Crystal record: Mg2HgZnO4 (Amm2)

This crystal was derived from Mg2CdZnO4 (Amm2; itself made from ZnO by substitution) by replacing Cd by Hg.

Method
VASP relaxed the cell in PBE, with PBE PAW potentials (O, Mg, Zn, Hg), a 520 eV cutoff, Gaussian smearing of 0.1 eV. That geometry also served for the hybrid HSE06 (our DFT code). A copy was also relaxed with the machine-learned potential MACE-MPA-0.

Computing times, on virtual CPUs of a shared Intel Xeon (Granite Rapids) server
Method | k-points | One run
PBE (VASP) | 11×7×7 | not given
r2SCAN (our DFT code) | 11×7×7 | 5.6 min on 2 CPUs
HSE06 (our DFT code) | 6×4×4 | 95 s on 4 CPUs
MACE-MPA-0 | n/a | under 1 s on 1 CPU
One run is the wall time to compute the 8-atom cell from scratch, at fixed geometry with those k-points, plus any analysis of its bands, orbitals and charges, which differs between methods.

Spin-orbit coupling is left out of the properties listed below, though the crystal holds Hg.

Structure
The crystal is orthorhombic (Amm2). Its primitive cell in JSON:
{"lattice_angstrom": [[3.3512, 0.0, 0.0], [0.0, 3.9846, 4.2709], [0.0, -3.9846, 4.2709]], "species": ["O", "O", "O", "O", "Mg", "Mg", "Zn", "Hg"], "fractional": [[0.5, 0.8527, 0.8527], [0.5, 0.1808, 0.1808], [0.0, 0.6677, 0.288], [0.0, 0.288, 0.6677], [0.5, 0.189, 0.8251], [0.5, 0.8251, 0.189], [0.0, 0.3148, 0.3148], [0.0, 0.6819, 0.6819]]}

Mg has 4 O at 1.96 to 2.08 Å; Zn has 4 O at 2.03 to 2.06 Å; Hg has 4 O at 2.22 to 2.31 Å.

Stability
At 0 K, MACE-MPA-0 finds no imaginary vibration in a supercell of 16 atoms.

Properties
Property | Method and value
Band gap (eV) | PBE gives 0.68, HSE06 gives 1.96
Formation energy (eV/atom) | PBE gives −1.681, MACE-MPA-0 gives −1.806
Volume per atom (Å³) | PBE gives 14.26, MACE-MPA-0 gives 14.29
Bulk modulus (GPa) | MACE-MPA-0 gives 92
Harmonic-mean electron mass (m_e) | PBE gives 0.216

In PBE the gap is direct; the valence edge is mainly O p.